Computed properties of Ti4CuNiAl6 (P-3m1)

This crystal was derived from Ti2NiAl3 (P63/mmc) by replacing 50% of the Ni by Cu in an ordered pattern.

How was it computed?
The geometry is from PBEsol (our DFT code, 420 eV cutoff) under symmetry constraints. Values from the hybrid HSE06 (our DFT code) and the machine-learned potential SevenNet-0 follow a separate relaxation.

Computing times, on virtual CPUs of a shared Intel Xeon server
Method | k-points | One run
PBEsol (our DFT code) | 7×7×4 | 3.4 min on 2 CPUs
MS1 (VASP) | 7×7×4 | not given
r2SCAN (our DFT code) | 7×7×4 | 2.3 min on 1 CPU
HSE06 (our DFT code) | 7×7×4 | 1.8 min on 8 CPUs
HISS (our DFT code) | 7×7×4 | 2 min on 8 CPUs
SevenNet-0 | n/a | under 1 s on 1 CPU
PBEsol+DMFT (w2dynamics) | 8×8×4 | not given
One run is the wall time to compute the 12-atom cell from scratch, at fixed geometry with those k-points, plus any analysis of its bands, orbitals and charges, which differs between methods. DMFT's k-points and times are for primitive cells, which can have fewer atoms, and one run covers its bands and all the iterations of its loop.

HSE06 tends to make a metal's bands too wide and its moments too large, so a GGA is often nearer to measurement. The spins were started parallel, and another order may lie lower.

Where are the atoms?
The crystal is trigonal (P-3m1). Its primitive cell in POSCAR format:
Ti4CuNiAl6
1.0
5.1136 0 0
-2.5568 4.4285 0
0 0 7.7978
Al Ti Cu Ni
6 4 1 1
Direct
0.8312 0.6625 0.2542
0.1688 0.3375 0.7458
0.1688 0.8312 0.7458
0.8312 0.1688 0.2542
0.3375 0.1688 0.2542
0.6625 0.8312 0.7458
0.3333 0.6667 0.0692
0.6667 0.3333 0.9308
0.6667 0.3333 0.5701
0.3333 0.6667 0.4299
0 0 0
0 0 0.5

What is known of its stability?
At 0 K, SevenNet-0 finds no imaginary vibration in a supercell of 48 atoms.

What does the calculation predict?
Method | Formation energy (eV/atom) | Spin moment per atom (μB) | Volume per atom (Å³) | Bulk modulus (GPa)
PBEsol | −0.436 | 0.17 | 14.72 | 130
HSE06 | n/a | 0.38 | n/a | n/a
SevenNet-0 | −0.496 | n/a | 15.13 | 132

It has no band gap in PBEsol, and the states at the Fermi level are mainly Ti d. It has none in HSE06 or HISS either. The force field EAM disagrees on the bulk modulus, giving 81 GPa. All-electron LDA in the program FLEUR disagrees on the spin moment per atom, giving 0.00 μB. Dynamical mean-field theory (PBEsol+DMFT in w2dynamics; U = 8.5 eV and J = 0.93 eV on Ni d; U = 3.7 eV and J = 0.57 eV on Ti d) describes the paramagnet at 600 K. Such results depend on U and J. The paramagnet is a Fermi liquid. It has a mass enhancement of 1.3 and no large unscreened d moment.